Cubic ZrTi3Ag4In4 from first principles

ZrTi3Ag4In4 was modelled from ZrAuIn (F-43m) by replacing Au by Ag, then replacing 75% of the Zr by Ti in an ordered pattern.

How was it computed?
The geometry is from HSE06 (our DFT code, 420 eV cutoff) under symmetry constraints. Single-point runs followed with evGW@r2SCAN (VASP). Values from r2SCAN (our DFT code) and the machine-learned potential PET-MAD-S 1.6 follow a separate relaxation.

Computing times, on virtual CPUs of a shared AMD EPYC server
Method | k-points | One run
HSE06 (our DFT code) | 4×4×4 | 60 s on 4 CPUs
r2SCAN (our DFT code) | 4×4×4 | 37 s on 1 CPU
G0W0@r2SCAN (VASP) | 2×2×2 | not given
evGW@r2SCAN (VASP) | 2×2×2 | not given
PET-MAD-S 1.6 | n/a | under 1 s on 1 CPU
PBEsol+DMFT (w2dynamics) | 6×6×6 | not given
One run is the wall time to compute the 12-atom cell from scratch, at fixed geometry with those k-points, plus any analysis of its bands, orbitals and charges, which differs between methods. DMFT's k-points and times are for primitive cells, which can have fewer atoms, and one run covers its bands and all the iterations of its loop.

The evGW@r2SCAN gap is rough, as its basis and k-mesh aren't fully converged. evGW@r2SCAN tends to overestimate gaps.

Where are the atoms?
The crystal is cubic (P-43m). Its primitive cell in fractional coordinates:
a, b, c = 6.339, 6.339, 6.339 Å; α, β, γ = 90°, 90°, 90°
Ti 0 0 0
Ti 0 0.5 0.5
Ti 0.5 0 0.5
Zr 0.5 0.5 0
In 0.5 0.5 0.5
In 0.5 0 0
In 0 0.5 0
In 0 0 0.5
Ag 0.2462 0.7538 0.7462
Ag 0.2462 0.2462 0.2538
Ag 0.7538 0.7538 0.2538
Ag 0.7538 0.2462 0.7462

What is known of its stability?
At 0 K, HSE06 finds no imaginary vibration at the zone centre. In HSE06 it is unstable against its elements.

What does the calculation predict?
Band gap (eV): HSE06 gives 0.19, r2SCAN gives 0.13, evGW@r2SCAN gives 0.08
Formation energy (eV/atom): HSE06 gives 0.099, r2SCAN gives 0.018, PET-MAD-S 1.6 gives 0.066
Volume per atom (Å³): HSE06 gives 21.23, r2SCAN gives 21.29, PET-MAD-S 1.6 gives 21.49
Bulk modulus (GPa): PET-MAD-S 1.6 gives 87
Shear modulus (GPa): PET-MAD-S 1.6 gives 26
Debye temperature from elasticity (K): PET-MAD-S 1.6 gives 227

The HSE06 gap is so narrow that the bands may be crossed or inverted. Dynamical mean-field theory (PBEsol+DMFT in w2dynamics; U = 3.7 eV and J = 0.57 eV on Ti d) describes the paramagnet at 600 K. Such results depend on U and J. The paramagnet is a semimetal, or has a gap too narrow to survive at this temperature. It has no large unscreened d moment.